Relaxed structures: CdPb

Films of CdPb with (11-20) faces were cut to different thicknesses. Each has the bulk's composition, and bare surfaces. Indices refer to the conventional cell of the ordered crystal (R-3m). On the cubic axes of the simpler crystal in which Cd and Pb aren't told apart, (11-20) is of the type {110}. The in-plane lattice was held at the bulk's, and all atoms relaxed.

CdPb (R-3m), relaxed in PBEsol (VASP):
{"group": "R-3m", "cell": {"a": 3.381, "c": 15.873}, "sites": [["Cd", "3a", 0, 0, 0], ["Pb", "3b", 0, 0, 0.5]]}

The (11-20) surface of CdPb (R-3m), 6.8 Å film, relaxed in PBEsol (VASP):
8
Lattice="5.6408 0.0003 0 -2.0265 5.4936 0 0 0 18.0719" pbc="T T F"
Pb 2.82 0 6.604
Cd -1.013 2.747 7.161
Cd 0 0 7.697
Pb 1.807 2.747 8.191
Pb 2.82 0 9.881
Cd -1.013 2.747 10.375
Cd 0 0 10.911
Pb 1.807 2.747 11.468

The (11-20) surface of CdPb (R-3m), 8.5 Å film, relaxed in PBEsol (VASP):
10
Lattice="5.6408 0.0003 0 -2.0265 5.4936 0 0 0 19.7626" pbc="T T F"
Pb 2.82 0 6.451
Cd -1.013 2.747 6.811
Cd 0 0 7.848
Pb 1.807 2.747 8.161
Pb 2.82 0 9.881
Cd -1.013 2.747 9.881
Pb 1.807 2.747 11.602
Cd 0 0 11.915
Cd -1.013 2.747 12.952
Pb 2.82 0 13.312

The (11-20) surface of CdPb (R-3m), 10.1 Å film, relaxed in PBEsol (VASP):
12
Lattice="5.6408 0.0003 0 -2.0265 5.4936 0 0 0 21.4532" pbc="T T F"
Pb 2.82 0 6.402
Cd -1.013 2.747 7.108
Cd 0 0 7.702
Pb 1.807 2.747 8.126
Pb 2.82 0 9.764
Cd -1.013 2.747 10.301
Cd 0 0 11.152
Pb 1.807 2.747 11.689
Pb 2.82 0 13.327
Cd -1.013 2.747 13.751
Cd 0 0 14.346
Pb 1.807 2.747 15.052

The (11-20) surface of CdPb (R-3m), 11.8 Å film, relaxed in PBEsol (VASP):
14
Lattice="5.6408 0.0003 0 -2.0265 5.4936 0 0 0 23.1439" pbc="T T F"
Pb 2.82 0 6.496
Cd -1.013 2.747 6.958
Cd 0 0 7.936
Pb 1.807 2.747 8.087
Pb 2.82 0 9.782
Cd -1.013 2.747 10.023
Cd 0 0 11.572
Pb 1.807 2.747 11.572
Cd -1.013 2.747 13.121
Pb 2.82 0 13.362
Pb 1.807 2.747 15.057
Cd 0 0 15.208
Cd -1.013 2.747 16.186
Pb 2.82 0 16.648
